Ba2CuSeO6 (Fm-3m)

This crystal was built from Ba2MgSeO6 (Fm-3m) by replacing Mg by Cu.

Method
PBEsol: plane-wave DFT (our DFT code), gave the structure
PET-OMat-S: machine-learned potential, relaxed for itself

Computing times, on virtual CPUs of a shared AMD EPYC server
Method | k-points | One run
PBEsol (our DFT code) | 7×7×7 | 25 s on 1 CPU
r2SCAN (VASP) | 7×7×7 | not given
PET-OMat-S | n/a | 1.1 s on 1 CPU
PBEsol+DMFT (w2dynamics) | 12×12×12 | not given
One run is the wall time to compute the 10-atom cell from scratch, at fixed geometry with those k-points, plus any analysis of its bands, orbitals and charges, which differs between methods. DMFT's k-points and times are for primitive cells, which can have fewer atoms, and one run covers its bands and all the iterations of its loop.

A machine-learned potential finds that this structure, once disturbed, distorts and gains at least 10 meV per atom. PBEsol often misses the gap of magnetic compounds like this one. The density of states is a broadened average over interpolated bands, and can be 20% or more from the value at the Fermi level itself. Bulk Ba2CuSeO6 was computed with parallel spins. At its relaxed geometry under PBEsol, the lower of two antiparallel starts ends about 25 meV per magnetic atom higher, and no other order was tried.

Structure
The crystal is cubic (Fm-3m). Its primitive cell in POSCAR format:
Ba2CuSeO6
1.0
0 3.9579 3.9579
3.9579 0 3.9579
3.9579 3.9579 0
O Cu Se Ba
6 1 1 2
Direct
0.7352 0.2648 0.2648
0.2648 0.7352 0.7352
0.2648 0.7352 0.2648
0.7352 0.2648 0.7352
0.2648 0.2648 0.7352
0.7352 0.7352 0.2648
0 0 0
0.5 0.5 0.5
0.25 0.25 0.25
0.75 0.75 0.75

Stability
At 0 K, PBEsol finds it unstable against strain.

Properties
Property | PBEsol | PET-OMat-S
Formation energy (eV/atom) | −1.637 | n/a
Spin moment per atom (μB) | 0.10 | n/a
Volume per atom (Å³) | 12.40 | 13.31
Density of states at E_F (states/eV per atom) | 0.30 | n/a

It has no band gap in PBEsol, and the states at the Fermi level are mainly O p and Cu d. GAM in the program VASP disagrees on the density of states at E_F, giving 0.91 states/eV per atom. All-electron LDA in the program FLEUR disagrees on the density of states at E_F, giving 0.62 states/eV per atom. The hybrid HSE06 in our DFT code has no result, as its electronic state failed the program's own checks. The hybrid HSE06 in the program VASP has no result, as it failed a test of convergence. Dynamical mean-field theory (PBEsol+DMFT in w2dynamics; U = 9.4 eV and J = 0.98 eV on Cu d; a static U of 8 eV on O p and 3 eV on Se p) describes the paramagnet at 600 K. Such results depend on U and J, and a gap is typically 0.6 eV off. The paramagnet is an insulator, whose states are 35% Cu d just below the gap and 31% just above. It has a gap of about 0.8 eV and unscreened d moments of up to 0.9 μB.